MgLa2FeO6 (R-3)

The starting structure is Materials Project mp-1295386.

VASP relaxed the cell in PBEsol, with PBE PAW potentials (O, Mg, Fe, La), a 520 eV cutoff, Gaussian smearing of 0.1 eV.

Computing times, on virtual CPUs of a shared AMD EPYC server
Method | k-points | One run
PBEsol (VASP) | 7×7×7 | 2 min on 8 CPUs
r2SCAN (VASP) | 7×7×7 | 3.8 min on 16 CPUs
HSE06 (VASP) | 6×6×6 | 58 min on 16 CPUs
One run is the wall time to compute the 10-atom cell from scratch, at fixed geometry with those k-points, plus any analysis of its bands, orbitals and charges, which differs between methods. HSE06 (VASP) takes its exact exchange from every second k-point along each axis.

A machine-learned potential finds that this structure, once disturbed, distorts and gains at least 10 meV per atom. PBEsol often misses the gap of magnetic compounds like this one. The density of states is a broadened average over interpolated bands, and can be 20% or more from the value at the Fermi level itself. The spins were started parallel, and another order may lie lower.

The crystal is trigonal (R-3). Its primitive cell in extended XYZ format, in Å:
10
Lattice="2.7339 1.5784 4.3642 -2.7339 1.5784 4.3642 0 -3.1568 4.3642" pbc="T T T"
O -1.152 -1.025 7.609
O 1.152 1.025 5.484
O 1.464 -0.486 7.609
O -1.464 0.486 5.484
O -0.311 1.51 7.609
O 0.311 -1.51 5.484
Mg 0 0 0
Fe 0 0 6.546
La 0 0 3.285
La 0 0 9.807

Property | PBEsol
Formation energy (eV/atom) | −2.814
Spin moment per atom (μB) | 0.20
Volume per atom (Å³) | 11.30
Density of states at E_F (states/eV per atom) | 0.52

It has no band gap in PBEsol, and the states at the Fermi level are mainly Fe d. PBEsol+DMFT in the program w2dynamics has no result, as its self-consistent loop didn't settle.